Crystal record: Si3H10Cl2N2O4 (P-1)

This crystal was modelled from C3H10Cl2N2O4 (P-1) by replacing C by Si.

The geometry is from rVV10 (our DFT code, 420 eV cutoff) under symmetry constraints. Single-point runs followed with the hybrid DD-RSH-CAM (VASP) and r2SCAN+D3(BJ) (GPAW).

Computing times, on virtual CPUs of a shared AMD EPYC server
Method | k-points | One run
rVV10 (our DFT code) | 4×3×2 | 62 s on 1 CPU
r2SCAN+D3(BJ) (GPAW) | 4×3×2 | not given
TASK (VASP) | 4×3×2 | not given
DD-RSH-CAM (VASP) | 2×2×1 | not given
HSE06+D3(BJ) (our DFT code) | 3×2×2 | 75 s on 2 CPUs
One run is the wall time to compute the 42-atom cell from scratch, at fixed geometry with those k-points, plus any analysis of its bands, orbitals and charges, which differs between methods. One run of DD-RSH-CAM (VASP) leaves out the run for its permittivity. Semilocal runs correct the energies, forces and stresses of HSE06+D3(BJ) (our DFT code) for a coarse k-mesh, and a single run's time leaves them out.

An atom moved by 0.9 Å as the cell relaxed, so its bonds may not be those that it was built with. DD-RSH-CAM is a range-separated dielectric-dependent hybrid on PBE, with full exact exchange at short range and a share 1/ε∞ at long range. Its range is here the published mean, and isn't fitted. By the cell's electronic permittivity in r2SCAN, 1/ε∞ is 38.3%.

Property | Method and value
Band gap (eV) | rVV10 gives 4.51, DD-RSH-CAM gives 8.78, r2SCAN+D3(BJ) gives 5.14
Formation energy (eV/atom) | rVV10 gives −0.185
Volume per atom (Å³) | rVV10 gives 12.06
Bulk modulus (GPa) | rVV10 gives 16

In rVV10 the gap is indirect; the valence edge is mainly N p.

At 0 K, rVV10 finds no imaginary vibration at the zone centre.

Triclinic, P-1 (No. 2), with a = 6.546 Å, b = 8.030 Å, c = 9.709 Å, α = 85.7°, β = 84.5°, γ = 88.3°
H 2i (0.221, 0.575, 0.397), 2i (0.154, 0.889, 0.391), 2i (0.723, 0.627, 0.041), 2i (0.554, 0.458, 0.247), 2i (0.182, 0.333, 0.723), 2i (0.573, 0.258, 0.053), 2i (0.178, 0.585, 0.117), 2i (0.132, 0.892, 0.074), 2i (0.421, 0.026, 0.190), 2i (0.361, 0.045, 0.750)
Si 2i (0.301, 0.746, 0.388), 2i (0.661, 0.611, 0.192), 2i (0.274, 0.745, 0.068)
N 2i (0.444, 0.769, 0.213), 2i (0.462, 0.063, 0.822)
O 2i (0.232, 0.226, 0.214), 2i (0.914, 0.080, 0.266), 2i (0.031, 0.670, 0.621), 2i (0.920, 0.350, 0.136)
Cl 2i (0.009, 0.244, 0.250), 2i (0.475, 0.231, 0.480)